Monoclinic La2FeCu6Cd3 from first principles

The starting structure is that of Ce2Cu7Zn3 (P2/m), with the Cu on one of its sites replaced by Fe, Zn replaced by Cd, and Ce replaced by La.

VASP relaxed the atoms and the lattice in PBE, with PBE PAW potentials (Fe_pv, Cu, Cd, La), a 520 eV cutoff, Gaussian smearing of 0.1 eV and 5×6×3 k-points along the computed cell's own vectors. The spins are collinear and spin–orbit coupling is left out, so no moment has an orbital part. An atom's moment is the part within a sphere round it, so the atoms' moments needn't add up to the cell's. In a test, such moments on V to Ni lay typically 0.2 to 0.4 μB from measured ordered moments. In a test, a search of spin orders like the one below ended with antiparallel spins for three in four known antiferromagnets, and with parallel ones for seven in eight ferromagnets.

Computing times, on virtual CPUs of a shared Intel Xeon server
Method | k-points | Work | Runs | Total CPU time
PBE (VASP) | 5×6×3 | 1 cell of 12 atoms, relaxed | 6 | 12 h
A total includes any relaxation, mostly from another method's geometry, and further runs for band edges, spin states, other properties or references, whose cells and meshes can differ.

The PBE formation energy is against the pure elements, each relaxed by the same method, and has no fitted corrections. In a test on known compounds, such values lay typically 0.05 eV per atom from measured enthalpies, and over 0.18 in one case of ten. It doesn't show whether the crystal is stable against other compounds.

The crystal is monoclinic, P2/m (No. 10), with a = 5.337 Å, b = 4.303 Å, c = 9.783 Å, β = 92.4°. These and the sites are of the conventional cell, and the computed one has 12 atoms.

Element | Site | Position | Spin moment in PBE (μB)
Fe | 1f | 0, 1/2, 1/2 | 2.65
Cu | 1h | 1/2, 1/2, 1/2 | 0.01
Cu | 1e | 1/2, 1/2, 0 | 0.01
Cu | 2m | 0.7137, 0, 0.0701 | 0.00
Cu | 2m | 0.2401, 0, 0.5614 | 0.03
Cd | 2n | 0.7327, 1/2, 0.2562 | −0.01
Cd | 1b | 0, 1/2, 0 | 0.00
La | 2m | 0.2411, 0, 0.2598 | −0.05

Net spin moment of the 12-atom cell: PBE gives 2.43 μB
Formation energy: PBE gives −0.096 eV/atom
Volume: PBE gives 18.70 Å³ per atom

In PBE the state given has parallel spins, and no gap or one of under 0.1 eV. Its spins started with sizes of 3 μB on Fe. The crystal was first relaxed from a start with parallel spins, and two other patterns of signs were then tried at that geometry. The first state is the one given. The nearest other had antiparallel spins that cancel, and lay 3 meV per atom of Fe above it. So small a difference leaves the true order open. The relaxation kept the symmetry of the atoms and their starting spins. Any distortions of under 0.02 Å were then averaged out.